Relaxed structures: Sr3STe2

In Sr3STe2, every Sr atom was replaced by Ca or Ba. Each began in the structure of Sr3STe2, and the atoms and the lattice relaxed within its symmetry.

Sr3STe2 (P-3m1), relaxed in optB88-vdW (SIESTA):
{"group": "P-3m1", "cell": {"a": 4.575, "c": 11.257}, "sites": [["S", "1b", 0, 0, 0.5], ["Sr", "1a", 0, 0, 0], ["Sr", "2d", "1/3", "2/3", 0.3533], ["Te", "2d", "1/3", "2/3", 0.8235]]}

Ca3STe2 (P-3m1), relaxed in optB88-vdW (SIESTA):
{"group": "P-3m1", "cell": {"a": 4.344, "c": 10.7}, "sites": [["Ca", "1a", 0, 0, 0], ["Ca", "2d", "1/3", "2/3", 0.3546], ["S", "1b", 0, 0, 0.5], ["Te", "2d", "1/3", "2/3", 0.8231]]}

Ba3STe2 (P-3m1), relaxed in optB88-vdW (SIESTA):
{"group": "P-3m1", "cell": {"a": 4.82, "c": 11.874}, "sites": [["Ba", "1a", 0, 0, 0], ["Ba", "2d", "1/3", "2/3", 0.3529], ["S", "1b", 0, 0, 0.5], ["Te", "2d", "1/3", "2/3", 0.8238]]}

Ca3STe2 (P-3m1), held on the lattice of Sr3STe2, relaxed in r2SCAN (VASP):
{"group": "P-3m1", "cell": {"a": 4.578, "c": 11.291}, "sites": [["Ca", "1a", 0, 0, 0], ["Ca", "2d", "1/3", "2/3", 0.3527], ["S", "1b", 0, 0, 0.5], ["Te", "2d", "1/3", "2/3", 0.8237]]}

Ca3STe2 (P-3m1), held on the lattice of Sr3STe2, relaxed in PBEsol (Quantum ESPRESSO):
{"group": "P-3m1", "cell": {"a": 4.504, "c": 11.126}, "sites": [["Ca", "1a", 0, 0, 0], ["Ca", "2d", "1/3", "2/3", 0.3533], ["S", "1b", 0, 0, 0.5], ["Te", "2d", "1/3", "2/3", 0.8236]]}

Ca3STe2 (P-3m1), held on the lattice of Sr3STe2, relaxed in optB88-vdW (SIESTA):
{"group": "P-3m1", "cell": {"a": 4.575, "c": 11.257}, "sites": [["Ca", "1a", 0, 0, 0], ["Ca", "2d", "1/3", "2/3", 0.3527], ["S", "1b", 0, 0, 0.5], ["Te", "2d", "1/3", "2/3", 0.8238]]}
